Computed properties of LaY2Ti (Cmmm)

LaY2Ti was derived from LaY2Sc (Cmmm) by replacing Sc by Ti. Relaxed with r2SCAN (VASP) in place of r2SCAN (our DFT code), this cell has proportions that differ by 3%, so its geometry is uncertain.

How was it computed?
r2SCAN: meta-GGA DFT (our DFT code), gave the structure
HSE06: hybrid DFT (our DFT code), relaxed for itself
PBEsol: plane-wave DFT (our DFT code), relaxed for itself

Computing times, on virtual CPUs of a shared AMD EPYC server
Method | k-points | One run
r2SCAN (our DFT code) | 6×6×10 | 76 s on 1 CPU
r2SCAN (VASP) | 6×6×10 | not given
PBEsol (our DFT code) | 6×6×10 | 39 s on 1 CPU
r2SCAN+SOC (VASP) | 6×6×10 | not given
r2SCAN+D3(BJ)-ATM (our DFT code) | 6×6×10 | 62 s on 1 CPU
HSE06 (our DFT code) | 5×5×8 | 1.7 min on 4 CPUs
HSE12s (our DFT code) | 5×5×8 | 2.4 min on 4 CPUs
PBEsol+DMFT (w2dynamics) | 10×6×6 | not given
One run is the wall time to compute the 4-atom cell from scratch, at fixed geometry with those k-points, plus any analysis of its bands, orbitals and charges, which differs between methods. DMFT's k-points and times are for primitive cells, which can have fewer atoms, and one run covers its bands and all the iterations of its loop.

r2SCAN tends to overstate a metal's moments. HSE06 tends to make a metal's bands too wide and its moments too large, so a GGA is often nearer to measurement. The density of states is a broadened average over interpolated bands, and can be 20% or more from the value at the Fermi level itself. Bulk LaY2Ti was computed with parallel spins. At its relaxed geometry under PBEsol, one antiparallel start ends within 15 meV per magnetic atom, so the true order is left open. That test may not hold for r2SCAN, which finds much larger moments. A review of the runs doubts the spin moment per atom, density of states and formation energy from r2SCAN+SOC (VASP), as the run may have ended in a false, metastable or unconverged electronic or spin state.

What does the calculation predict?
Property | r2SCAN | HSE06 | PBEsol
Formation energy (eV/atom) | 0.245 | n/a | 0.247
Spin moment per atom (μB) | 0.49 | 0.72 | 0.12
Volume per atom (Å³) | 29.78 | n/a | 27.08
Bulk modulus (GPa) | n/a | n/a | 40
Density of states at E_F (states/eV per atom) | 1.15 | 0.84 | 1.47
Shear modulus (GPa) | n/a | n/a | 29

It has no band gap in r2SCAN, and the states at the Fermi level are mainly Ti d and Y d. It has none in HSE06 or HSE12s either. In VASP, r2SCAN gives a spin moment per atom of 0.00 μB, a volume per atom of 28.75 Å³ and a density of states at E_F of 1.43 states/eV per atom. Dynamical mean-field theory (PBEsol+DMFT in w2dynamics; U = 3.7 eV and J = 0.57 eV on Ti d; no 4f states) describes the paramagnet at 600 K. Such results depend on U and J. The paramagnet is a metal whose quasiparticles are damped, so its mass enhancement is rough. It has a mass enhancement of 1.5 and unscreened d moments of up to 1.0 μB.

What is known of its stability?
At 0 K, PBEsol finds no imaginary vibration at the zone centre, though HSE06 finds it unstable, with imaginary vibration at the zone centre (down to 204i cm⁻¹). In r2SCAN it is unstable against its elements.

Where are the atoms?
The crystal is orthorhombic (Cmmm). Its primitive cell in fractional coordinates:
a, b, c = 5.941, 5.941, 3.556 Å; α, β, γ = 90°, 90°, 108.36°
Ti 0.5 0.5 0
Y 0 0.5 0.5
Y 0.5 0 0.5
La 0 0 0